Sr3NbFe2O9 (P-3m1)

The starting structure is a calculated one from the Alexandria database (agm004673833).

How was it computed?
The geometry is from PBEsol (our DFT code, 420 eV cutoff) under symmetry constraints. Single-point runs followed with the hybrid HSE06 (our DFT code). Values from r2SCAN (VASP) follow a separate relaxation.

Computing times, on virtual CPUs of a shared AMD EPYC server
Method | k-points | One run
PBEsol (our DFT code) | 6×6×4 | 43 s on 1 CPU
r2SCAN (VASP) | 6×6×4 | not given
OFR2 (VASP) | 6×6×4 | not given
HSE06 (our DFT code) | 6×6×4 | 65 s on 8 CPUs
One run is the wall time to compute the 15-atom cell from scratch, at fixed geometry with those k-points, plus any analysis of its bands, orbitals and charges, which differs between methods.

PBEsol: This metal's phonons change too much with the k-mesh or smearing to give. HSE06 tends to make a metal's bands too wide and its moments too large, so a GGA is often nearer to measurement. The density of states is a broadened average over interpolated bands, and can be 20% or more from the value at the Fermi level itself. Bulk Sr3NbFe2O9 was computed with parallel spins. At its relaxed geometry under PBEsol, one antiparallel start ends about 430 meV per magnetic atom higher, and no other order was tried.

What does the calculation predict?
Property | Method and value
Formation energy (eV/atom) | PBEsol gives −2.460
Spin moment per atom (μB) | PBEsol gives 0.45, HSE06 gives 0.60, r2SCAN gives 0.58
Volume per atom (Å³) | PBEsol gives 11.59
Bulk modulus (GPa) | PBEsol gives 150
Density of states within 0.4 eV of E_F (states/eV per atom) | PBEsol gives 0.24, HSE06 gives 0.09, r2SCAN gives 0.18
Shear modulus (GPa) | PBEsol gives 93
Debye temperature from elasticity (K) | PBEsol gives 583

It has no band gap in PBEsol, and the states at the Fermi level are mainly Fe d and O p. It has none in HSE06 either. PBEsol+DMFT in the program w2dynamics has no result, as its moments came out too far above those with which the cell was relaxed.

What is known of its stability?
At 0 K, PBEsol finds it unstable, with imaginary vibration at the zone centre (down to 126i cm⁻¹).

Where are the atoms?
Trigonal, P-3m1 (No. 164), with a = 5.467 Å, c = 6.715 Å
O 3e (0, 1/2, 0), 6i (0.3376, 0.1688, 0.330)
Fe 2d (2/3, 1/3, 0.156)
Sr 1a (0, 0, 0), 2d (1/3, 2/3, 0.323)
Nb 1b (0, 0, 1/2)